Relaxed structures: SnPbSeTe

A uniaxial stress strained SnPbSeTe along [001]. Positive strain is tensile. Indices refer to the conventional cell of the ordered crystal (P4/mmm). The atoms and the rest of the lattice relaxed, so that the only stress is the imposed one.

SnPbSeTe (P4/mmm), -3% uniaxial strain along [001], relaxed in PBEsol (VASP):
{"group": "P4/mmm", "cell": {"a": 4.39, "c": 6.045}, "sites": [["Pb", "1a", 0, 0, 0], ["Se", "1c", 0.5, 0.5, 0], ["Sn", "1d", 0.5, 0.5, 0.5], ["Te", "1b", 0, 0, 0.5]]}

SnPbSeTe (P4/mmm), -1.5% uniaxial strain along [001], relaxed in PBEsol (VASP):
{"group": "P4/mmm", "cell": {"a": 4.387, "c": 6.138}, "sites": [["Pb", "1a", 0, 0, 0], ["Se", "1c", 0.5, 0.5, 0], ["Sn", "1d", 0.5, 0.5, 0.5], ["Te", "1b", 0, 0, 0.5]]}

SnPbSeTe (P4/mmm), +1.5% uniaxial strain along [001], relaxed in PBEsol (VASP):
{"group": "P4/mmm", "cell": {"a": 4.38, "c": 6.325}, "sites": [["Pb", "1a", 0, 0, 0], ["Se", "1c", 0.5, 0.5, 0], ["Sn", "1d", 0.5, 0.5, 0.5], ["Te", "1b", 0, 0, 0.5]]}

SnPbSeTe (P4/mmm), +3% uniaxial strain along [001], relaxed in PBEsol (VASP):
{"group": "P4/mmm", "cell": {"a": 4.377, "c": 6.419}, "sites": [["Pb", "1a", 0, 0, 0], ["Se", "1c", 0.5, 0.5, 0], ["Sn", "1d", 0.5, 0.5, 0.5], ["Te", "1b", 0, 0, 0.5]]}

SnPbSeTe (P4/mmm), +3% uniaxial strain along [001], other dimensions held, relaxed in PBEsol (VASP):
{"group": "P4/mmm", "cell": {"a": 4.383, "c": 6.419}, "sites": [["Pb", "1a", 0, 0, 0], ["Se", "1c", 0.5, 0.5, 0], ["Sn", "1d", 0.5, 0.5, 0.5], ["Te", "1b", 0, 0, 0.5]]}
